Relaxed structures: La3As2S

Films of La3As2S were cut with (10-10) or (11-20) faces. Each has the bulk's composition, and bare surfaces. Indices refer to the conventional cell of the ordered crystal (P-3m1). On the cubic axes of the simpler crystal in which S and As aren't told apart, (10-10) is of the type {211} and (11-20) is of the type {110}. The in-plane lattice was held at the bulk's, and all atoms relaxed.

La3As2S (P-3m1), relaxed in PBEsol:
{"group": "P-3m1", "cell": {"a": 4.264, "c": 10.356}, "sites": [["As", "2d", "1/3", "2/3", 0.1725], ["La", "1a", 0, 0, 0], ["La", "2d", "1/3", "2/3", 0.6626], ["S", "1b", 0, 0, 0.5]]}

The (10-10) surface of La3As2S (P-3m1), 11.1 Å film, relaxed in r2SCAN:
18
Lattice="4.3229 0 0 0 10.5166 0 0 0 22.8425" pbc="T T F"
As 0 1.725 6.571
La 0 6.935 6.661
La 2.161 0.126 7.569
S 2.161 5.383 7.789
La 0 3.48 8.778
As 0 8.667 8.894
As 2.161 1.769 10.154
La 2.161 7.009 10.26
La 0 0 11.421
S 0 5.258 11.421
La 2.161 3.507 12.583
As 2.161 8.747 12.689
As 0 1.85 13.949
La 0 7.037 14.065
S 2.161 5.134 15.054
La 2.161 10.391 15.274
La 0 3.582 16.182
As 0 8.792 16.272

The (10-10) surface of La3As2S (P-3m1), 11.1 Å film, relaxed in PBEsol:
18
Lattice="4.264 0 0 0 10.356 0 0 0 22.8425" pbc="T T F"
As 0 1.746 6.65
La 0 6.746 6.756
La 2.132 0.137 7.654
S 2.132 5.28 7.821
La 0 3.477 8.884
As 0 8.549 8.9
As 2.132 1.741 10.173
La 2.132 6.883 10.272
La 0 0 11.421
S 0 5.178 11.421
La 2.132 3.473 12.571
As 2.132 8.615 12.669
As 0 1.807 13.942
La 0 6.879 13.958
S 2.132 5.076 15.022
La 2.132 10.219 15.189
La 0 3.61 16.086
As 0 8.61 16.192

The (11-20) surface of La3As2S (P-3m1), 12.8 Å film, relaxed in r2SCAN:
36
Lattice="10.5166 0 0 0 7.4875 0 0 0 23.6548" pbc="T T F"
As 8.633 1.23 6.4
As 1.883 6.258 6.4
La 3.586 1.214 6.631
La 0 3.744 6.567
S 5.258 3.744 6.615
La 6.93 6.273 6.631
La 0 0 8.488
As 1.791 2.499 8.532
As 8.725 4.988 8.532
S 5.258 0 8.619
La 6.998 2.483 8.568
La 3.518 5.004 8.568
As 8.729 1.233 10.744
As 1.788 6.255 10.744
La 3.536 1.248 10.777
La 0 3.744 10.782
S 5.258 3.744 10.751
La 6.98 6.24 10.777
La 0 0 12.873
S 5.258 0 12.904
As 1.788 2.511 12.911
La 6.98 2.496 12.878
La 3.536 4.992 12.878
As 8.729 4.977 12.911
S 5.258 3.744 15.036
As 8.725 1.245 15.123
La 3.518 1.261 15.087
As 1.791 6.243 15.123
La 6.998 6.227 15.087
La 0 3.744 15.167
S 5.258 0 17.039
La 6.93 2.53 17.024
La 3.586 4.958 17.024
La 0 0 17.088
As 1.883 2.514 17.255
As 8.633 4.973 17.255

The (11-20) surface of La3As2S (P-3m1), 12.8 Å film, relaxed in PBEsol:
36
Lattice="10.356 0 0 0 7.3855 0 0 0 23.6548" pbc="T T F"
As 8.496 1.21 6.474
As 1.86 6.176 6.474
La 0 3.693 6.624
La 3.556 1.215 6.694
S 5.178 3.693 6.672
La 6.8 6.171 6.694
La 0 0 8.541
La 6.873 2.447 8.631
As 1.766 2.467 8.577
La 3.483 4.938 8.631
As 8.59 4.919 8.577
S 5.178 0 8.66
La 3.503 1.235 10.793
As 8.602 1.212 10.758
La 0 3.693 10.791
S 5.178 3.693 10.763
As 1.754 6.173 10.758
La 6.853 6.151 10.793
La 0 0 12.864
S 5.178 0 12.892
As 1.754 2.481 12.897
La 6.853 2.458 12.862
La 3.503 4.927 12.862
As 8.602 4.905 12.897
La 3.483 1.246 15.024
S 5.178 3.693 14.995
La 6.873 6.14 15.024
As 8.59 1.226 15.078
La 0 3.693 15.114
As 1.766 6.16 15.078
La 0 0 17.03
S 5.178 0 16.983
La 6.8 2.478 16.961
La 3.556 4.908 16.961
As 1.86 2.483 17.181
As 8.496 4.903 17.181
